Relaxed structures: CaSrNF

Biaxial strain was applied to CaSrNF in the (0001) plane. Positive strain is tensile. The atoms and the rest of the lattice relaxed, so that the only stress is the imposed one.

CaSrNF (R3m), -0.5% biaxial strain in the (0001) plane, relaxed in PBEsol (VASP):
{"group": "R3m", "cell": {"a": 3.601, "c": 17.845}, "sites": [["Ca", "3a", 0, 0, 0.2396], ["F", "3a", 0, 0, 0.9963], ["N", "3a", 0, 0, 0.505], ["Sr", "3a", 0, 0, 0.7592]]}

CaSrNF (R3m), +0.5% biaxial strain in the (0001) plane, relaxed in PBEsol (VASP):
{"group": "R3m", "cell": {"a": 3.637, "c": 17.724}, "sites": [["Ca", "3a", 0, 0, 0.7606], ["F", "3a", 0, 0, 0.0032], ["N", "3a", 0, 0, 0.4951], ["Sr", "3a", 0, 0, 0.2411]]}

CaSrNF (R3m), +1% biaxial strain in the (0001) plane, relaxed in PBEsol (VASP):
{"group": "R3m", "cell": {"a": 3.655, "c": 17.662}, "sites": [["Ca", "3a", 0, 0, 0.7607], ["F", "3a", 0, 0, 0.003], ["N", "3a", 0, 0, 0.4951], ["Sr", "3a", 0, 0, 0.2412]]}

CaSrNF (R3m), +1% biaxial strain in the (0001) plane, other dimensions held, relaxed in PBEsol (VASP):
{"group": "R3m", "cell": {"a": 3.655, "c": 17.786}, "sites": [["Ca", "3a", 0, 0, 0.761], ["F", "3a", 0, 0, 0.0029], ["N", "3a", 0, 0, 0.4951], ["Sr", "3a", 0, 0, 0.241]]}
